LiAgAl2Te2Se2 (C2)

This crystal was derived from LiAgAl2Se4 (I-42m) by replacing 50% of the Se by Te in an ordered pattern.

HSE06: hybrid DFT (our DFT code), gave the structure
r2SCAN: meta-GGA DFT (our DFT code), relaxed for itself
PET-OMat-S: machine-learned potential, relaxed for itself

Computing times, on virtual CPUs of a shared AMD EPYC server
Method | k-points | One run
HSE06 (our DFT code) | 5×5×5 | 98 s on 4 CPUs
HSE06 (VASP) | 3×3×3 | not given
r2SCAN (our DFT code) | 5×5×5 | 95 s on 1 CPU
r2SCAN+rVV10 (VASP) | 5×5×5 | not given
DD-RSH-CAM (our DFT code) | 3×3×3 | 1.8 min on 1 CPU
PET-OMat-S | n/a | under 1 s on 1 CPU
One run is the wall time to compute the 8-atom cell from scratch, at fixed geometry with those k-points, plus any analysis of its bands, orbitals and charges, which differs between methods. One run of DD-RSH-CAM (our DFT code) leaves out the run for its permittivity. Semilocal runs correct the energies, forces and stresses of HSE06 (VASP) for a coarse k-mesh, and a single run's time leaves them out.

Spin-orbit coupling is left out of the properties listed below, though the crystal holds Te.

The crystal is monoclinic (C2). Its primitive cell in fractional coordinates:
a, b, c = 5.758, 5.815, 7.622 Å; α, β, γ = 113.07°, 67.81°, 90°
Li 0.9494 0 0
Al 0.2551 0.2318 0.5002
Al 0.7553 0.7682 0.4998
Te 0.373 0.6346 0.7443
Te 0.1173 0.3654 0.2557
Se 0.9026 0.1047 0.7184
Se 0.6211 0.8953 0.2816
Ag 0.5261 0.5 0

Li has 2 Se at 2.55 and 2 Te at 2.73 Å; Al has 2 Se at 2.42 and 2 Te at 2.64 Å; Ag has 2 Se at 2.68 and 2 Te at 2.77 Å.

Property | HSE06 | r2SCAN | PET-OMat-S
Band gap (eV) | 2.27 | 1.88 | n/a
Formation energy (eV/atom) | −0.810 | −0.794 | −0.678
Volume per atom (Å³) | 26.76 | 26.74 | 27.31
Bulk modulus (GPa) | n/a | n/a | 39
Harmonic-mean electron mass (m_e) | n/a | 0.208 | n/a
Shear modulus (GPa) | n/a | n/a | 17

In HSE06 the gap is direct; the valence edge is mainly Te p and Se p. Local-orbital PBEsol in the program CP2K disagrees on the band gap, giving 1.15 eV. LDA in the program GPAW disagrees on the band gap, giving 1.22 eV.

At 0 K, HSE06 finds no imaginary vibration at the zone centre. Its HSE06 energy of mixing from LiAgAl2Se4 and LiAgAl2Te4 in the I-42m structure is +8 meV/atom.